Crystal record: BaTiN2 (I-42d)

The starting structure is a calculated one from the Alexandria database (agm002860656).

The geometry is from r2SCAN (VASP, 520 eV cutoff) under symmetry constraints. Single-point runs followed with the hybrid HSE06 (VASP). Values from PBEsol (Quantum ESPRESSO) follow a separate relaxation.

Computing times, on virtual CPUs of a shared Intel Xeon server
Method | k-points | One run
r2SCAN (VASP) | 6×6×6 | not given
PBEsol (Quantum ESPRESSO) | 6×6×6 | 3 min on 4 CPUs
GLLB-SC (GPAW) | 6×6×6 | not given
mBEEF (VASP) | 6×6×6 | not given
M05-2X (VASP) | 3×3×3 | not given
HSE06 (VASP) | 3×3×3 | not given
One run is the wall time to compute the 8-atom cell from scratch, at fixed geometry with those k-points, plus any analysis of its bands, orbitals and charges, which differs between methods.

The crystal is tetragonal (I-42d). Its primitive cell in POSCAR format:
BaTiN2
1.0
-2.8939 2.8939 4.0756
2.8939 -2.8939 4.0756
2.8939 2.8939 -4.0756
N Ti Ba
4 2 2
Direct
0.5057 0.625 0.3807
0.375 0.7557 0.8807
0.2443 0.125 0.6193
0.875 0.4943 0.1193
0.25 0.75 0.5
0.5 0.5 0
0.75 0.25 0.5
0 0 0

Ba has 4 N at 2.77 Å; Ti has 4 N at 1.92 Å.

At 0 K, r2SCAN finds no imaginary vibration at the zone centre, though the machine-learned potential SevenNet-0+D3(BJ) finds it unstable, with imaginary vibration in a supercell of 64 atoms (down to 52i cm⁻¹).

Band gap (eV): r2SCAN gives 2.15, HSE06 gives 2.75, PBEsol gives 1.80
Formation energy (eV/atom): r2SCAN gives −1.509, PBEsol gives −1.368
Volume per atom (Å³): r2SCAN gives 17.07, PBEsol gives 16.68
Mean static permittivity: PBEsol gives 21.7
Bulk modulus (GPa): PBEsol gives 102
Harmonic-mean electron mass (m_e): r2SCAN gives 1.552, PBEsol gives 1.428

In r2SCAN the gap is indirect; the valence edge is mainly N p; the conduction edge is mainly Ti d. M05-2X typically makes a semiconductor's gap 2.1 eV too wide. The hybrid M05-2X in the program VASP disagrees on the band gap, giving 5.29 eV. GLLB-SC in the program GPAW disagrees on the harmonic-mean electron mass, giving 2.013 m_e.